Relaxed structures: YN

In YN, one Y atom in 16 was replaced by Ag, In or Te. All runs used one cell of 32 atoms, in which the atoms and the lattice relaxed.

Ag substituting for Y in YN (Fm-3m), 1 in 16, spin-polarized, relaxed in r2SCAN:
{"group": "Im-3m", "cell": {"a": 9.765}, "sites": [["Ag", "2a", 0, 0, 0], ["N", "8c", 0.25, 0.25, 0.25], ["N", "12d", 0, 0.25, 0.5], ["N", "12e", 0, 0, 0.2602], ["Y", "6b", 0, 0, 0.5], ["Y", "24h", 0, 0.2488, 0.2488]]}

Ag substituting for Y in YN (Fm-3m), 1 in 16, spin-polarized, relaxed in PBEsol:
{"group": "Im-3m", "cell": {"a": 9.687}, "sites": [["Ag", "2a", 0, 0, 0], ["N", "8c", 0.25, 0.25, 0.25], ["N", "12d", 0, 0.25, 0.5], ["N", "12e", 0, 0, 0.2605], ["Y", "6b", 0, 0, 0.5], ["Y", "24h", 0, 0.2487, 0.2487]]}

In substituting for Y in YN (Fm-3m), 1 in 16, relaxed in r2SCAN:
{"group": "Im-3m", "cell": {"a": 9.766}, "sites": [["In", "2a", 0, 0, 0], ["N", "8c", 0.25, 0.25, 0.25], ["N", "12d", 0, 0.25, 0.5], ["N", "12e", 0, 0, 0.2522], ["Y", "6b", 0, 0, 0.5], ["Y", "24h", 0, 0.2491, 0.2491]]}

In substituting for Y in YN (Fm-3m), 1 in 16, relaxed in PBEsol:
{"group": "Im-3m", "cell": {"a": 9.692}, "sites": [["In", "2a", 0, 0, 0], ["N", "8c", 0.25, 0.25, 0.25], ["N", "12d", 0, 0.25, 0.5], ["N", "12e", 0, 0, 0.2533], ["Y", "6b", 0, 0, 0.5], ["Y", "24h", 0, 0.2492, 0.2492]]}

Te substituting for Y in YN (Fm-3m), 1 in 16, relaxed in r2SCAN:
{"group": "R3m", "cell": {"a": 13.84, "c": 8.498}, "sites": [["N", "3a", 0, 0, 0.5044], ["N", "9b", 0.0009, 0.5004, 0.501], ["N", "9b", 0.0777, 0.1555, 0.1619], ["N", "9b", 0.1787, 0.0893, 0.8233], ["N", "18c", 0.0834, 0.4157, 0.163], ["Te", "3a", 0, 0, 0.0369], ["Y", "9b", 0.0011, 0.5006, 0.0002], ["Y", "9b", 0.0823, 0.1646, 0.6701], ["Y", "9b", 0.1704, 0.0852, 0.3396], ["Y", "18c", 0.0839, 0.4148, 0.6608]]}

Te substituting for Y in YN (Fm-3m), 1 in 16, relaxed in PBEsol:
{"group": "R3m", "cell": {"a": 13.723, "c": 8.411}, "sites": [["N", "3a", 0, 0, 0.5028], ["N", "9b", 0.0005, 0.5003, 0.5009], ["N", "9b", 0.0794, 0.1588, 0.1619], ["N", "9b", 0.175, 0.0875, 0.8263], ["N", "18c", 0.0834, 0.4162, 0.1637], ["Te", "3a", 0, 0, 0.0248], ["Y", "9b", 0.0007, 0.5004, 0.0002], ["Y", "9b", 0.0827, 0.1654, 0.6685], ["Y", "9b", 0.169, 0.0845, 0.3373], ["Y", "18c", 0.0835, 0.4153, 0.6629]]}
